Relaxed structures: Sr2GaTaO6

Biaxial strain was applied to Sr2GaTaO6 in the (110) plane. Positive strain is tensile. The atoms and the rest of the lattice relaxed, so that the only stress is the imposed one.

Sr2GaTaO6 (Fm-3m), +1% biaxial strain in the (110) plane, relaxed in PBEsol (VASP):
{"group": "Immm", "cell": {"a": 5.538, "b": 5.633, "c": 7.966}, "sites": [["Ga", "2a", 0, 0, 0], ["O", "4i", 0, 0, 0.2507], ["O", "8n", 0.2493, 0.2499, 0], ["Sr", "4j", 0, 0.5, 0.2509], ["Ta", "2c", 0, 0, 0.5]]}

Sr2GaTaO6 (Fm-3m), +1% biaxial strain in the (110) plane, relaxed in PBE (CP2K):
{"group": "Immm", "cell": {"a": 5.603, "b": 5.696, "c": 8.056}, "sites": [["Ga", "2a", 0, 0, 0], ["O", "4i", 0, 0, 0.253], ["O", "8n", 0.2486, 0.2478, 0.5], ["Sr", "4j", 0, 0.5, 0.2506], ["Ta", "2c", 0, 0, 0.5]]}

Sr2GaTaO6 (Fm-3m), +2% biaxial strain in the (110) plane, relaxed in PBEsol (VASP):
{"group": "Immm", "cell": {"a": 5.501, "b": 5.689, "c": 8.045}, "sites": [["Ga", "2a", 0, 0, 0], ["O", "4i", 0, 0, 0.2519], ["O", "8n", 0.249, 0.2502, 0], ["Sr", "4j", 0, 0.5, 0.2519], ["Ta", "2c", 0, 0, 0.5]]}

Sr2GaTaO6 (Fm-3m), +2% biaxial strain in the (110) plane, relaxed in PBE (CP2K):
{"group": "Immm", "cell": {"a": 5.568, "b": 5.753, "c": 8.136}, "sites": [["Ga", "2a", 0, 0, 0], ["O", "4i", 0, 0, 0.2542], ["O", "8n", 0.249, 0.2474, 0.5], ["Sr", "4j", 0, 0.5, 0.2512], ["Ta", "2c", 0, 0, 0.5]]}

Sr2GaTaO6 (Fm-3m), +3% biaxial strain in the (110) plane, relaxed in PBEsol (VASP):
{"group": "Immm", "cell": {"a": 5.465, "b": 5.744, "c": 8.124}, "sites": [["Ga", "2a", 0, 0, 0], ["O", "4i", 0, 0, 0.2531], ["O", "8n", 0.2487, 0.2504, 0], ["Sr", "4j", 0, 0.5, 0.2529], ["Ta", "2c", 0, 0, 0.5]]}

Sr2GaTaO6 (Fm-3m), +3% biaxial strain in the (110) plane, relaxed in PBE (CP2K):
{"group": "Immm", "cell": {"a": 5.535, "b": 5.809, "c": 8.215}, "sites": [["Ga", "2a", 0, 0, 0], ["O", "4i", 0, 0, 0.2555], ["O", "8n", 0.2494, 0.2471, 0.5], ["Sr", "4j", 0, 0.5, 0.2518], ["Ta", "2c", 0, 0, 0.5]]}

Sr2GaTaO6 (Fm-3m), +3% biaxial strain in the (110) plane, other dimensions held, relaxed in PBEsol (VASP):
{"group": "Immm", "cell": {"a": 5.577, "b": 5.744, "c": 8.124}, "sites": [["Ga", "2a", 0, 0, 0], ["O", "4i", 0, 0, 0.2528], ["O", "8n", 0.2499, 0.2511, 0], ["Sr", "4j", 0, 0.5, 0.2515], ["Ta", "2c", 0, 0, 0.5]]}

Sr2GaTaO6 (Fm-3m), +3% biaxial strain in the (110) plane, other dimensions held, relaxed in PBE (CP2K):
{"group": "Immm", "cell": {"a": 5.64, "b": 5.809, "c": 8.215}, "sites": [["Ga", "2a", 0, 0, 0], ["O", "4i", 0, 0, 0.2551], ["O", "8n", 0.2482, 0.2465, 0.5], ["Sr", "4j", 0, 0.5, 0.2509], ["Ta", "2c", 0, 0, 0.5]]}
